Relaxed structures: V5S8

In V5S8, one V atom in 10 (site 1 of 3) was replaced by Li or Co. All runs used one cell of 26 atoms, in which the atoms and the lattice relaxed.

V5S8 (C2/m), spin-polarized, relaxed in r2SCAN+rVV10:
{"group": "C2/m", "cell": {"a": 11.177, "b": 6.898, "c": 7.956, "beta": 133.07}, "sites": [["S", "4i", 0.0095, 0, 0.3151], ["S", "4i", 0.0638, 0.5, 0.3463], ["S", "8j", 0.2107, 0.2444, 0.1679], ["V", "2a", 0, 0, 0], ["V", "4h", 0, 0.2812, 0.5], ["V", "4i", 0.2133, 0.5, 0.9582]]}

Li substituting for V (site 1 of 3) in V5S8 (C2/m), 1 in 10, spin-polarized, relaxed in r2SCAN:
{"group": "P2/m", "cell": {"a": 8.139, "b": 6.793, "c": 8.307, "beta": 90.11}, "sites": [["Li", "1a", 0, 0, 0], ["S", "2m", 0.2104, 0, 0.5544], ["S", "2m", 0.3105, 0, 0.9946], ["S", "2n", 0.1979, 0.5, 0.5166], ["S", "2n", 0.2864, 0.5, 0.9506], ["S", "4o", 0.0486, 0.2501, 0.2199], ["S", "4o", 0.4583, 0.2508, 0.2891], ["V", "1h", 0.5, 0.5, 0.5], ["V", "2j", 0.5, 0.2771, 0], ["V", "2k", 0, 0.2204, 0.5], ["V", "2m", 0.233, 0, 0.2754], ["V", "2n", 0.2638, 0.5, 0.2273]]}

Li substituting for V (site 1 of 3) in V5S8 (C2/m), 1 in 10, spin-polarized, relaxed in PBEsol:
{"group": "P2/m", "cell": {"a": 7.881, "b": 6.434, "c": 8.061, "beta": 92.83}, "sites": [["Li", "1a", 0, 0, 0], ["S", "2m", 0.2221, 0, 0.452], ["S", "2m", 0.3045, 0, 0.0295], ["S", "2n", 0.1974, 0.5, 0.4722], ["S", "2n", 0.278, 0.5, 0.0484], ["S", "4o", 0.0454, 0.2531, 0.7846], ["S", "4o", 0.4696, 0.2494, 0.7094], ["V", "1h", 0.5, 0.5, 0.5], ["V", "2j", 0.5, 0.2787, 0], ["V", "2k", 0, 0.212, 0.5], ["V", "2m", 0.2505, 0, 0.7424], ["V", "2n", 0.2669, 0.5, 0.7662]]}

Li substituting for V (site 1 of 3) in V5S8 (C2/m), 1 in 10, spin-polarized, relaxed in r2SCAN+rVV10:
{"group": "P2/m", "cell": {"a": 8.075, "b": 6.757, "c": 8.237, "beta": 90.63}, "sites": [["Li", "1a", 0, 0, 0], ["S", "2m", 0.213, 0, 0.5569], ["S", "2m", 0.3088, 0, 0.9921], ["S", "2n", 0.1982, 0.5, 0.5175], ["S", "2n", 0.2847, 0.5, 0.9472], ["S", "4o", 0.046, 0.2505, 0.2181], ["S", "4o", 0.4593, 0.2496, 0.2898], ["V", "1h", 0.5, 0.5, 0.5], ["V", "2j", 0.5, 0.2765, 0], ["V", "2k", 0, 0.2195, 0.5], ["V", "2m", 0.2331, 0, 0.2759], ["V", "2n", 0.2625, 0.5, 0.2257]]}

Co substituting for V (site 1 of 3) in V5S8 (C2/m), 1 in 10, spin-polarized, relaxed in PBEsol:
{"group": "P2/m", "cell": {"a": 7.667, "b": 6.5, "c": 7.879, "beta": 91.24}, "sites": [["Co", "1a", 0, 0, 0], ["S", "2m", 0.2325, 0, 0.5592], ["S", "2m", 0.3013, 0, 0.9796], ["S", "2n", 0.193, 0.5, 0.5189], ["S", "2n", 0.2689, 0.5, 0.9325], ["S", "4o", 0.0295, 0.2495, 0.2032], ["S", "4o", 0.4652, 0.2489, 0.2907], ["V", "1h", 0.5, 0.5, 0.5], ["V", "2j", 0.5, 0.2949, 0], ["V", "2k", 0, 0.2043, 0.5], ["V", "2m", 0.2326, 0, 0.2712], ["V", "2n", 0.2606, 0.5, 0.2183]]}

Co substituting for V (site 1 of 3) in V5S8 (C2/m), 1 in 10, spin-polarized, relaxed in r2SCAN+rVV10:
{"group": "P2/m", "cell": {"a": 7.963, "b": 6.805, "c": 8.074, "beta": 92.72}, "sites": [["Co", "1a", 0, 0, 0], ["S", "2m", 0.2179, 0, 0.5552], ["S", "2m", 0.3026, 0, 0.9809], ["S", "2n", 0.1951, 0.5, 0.5119], ["S", "2n", 0.2837, 0.5, 0.9348], ["S", "4o", 0.0357, 0.2467, 0.2064], ["S", "4o", 0.4552, 0.2505, 0.2899], ["V", "1h", 0.5, 0.5, 0.5], ["V", "2j", 0.5, 0.2777, 0], ["V", "2k", 0, 0.2172, 0.5], ["V", "2m", 0.2292, 0, 0.2668], ["V", "2n", 0.2556, 0.5, 0.2159]]}
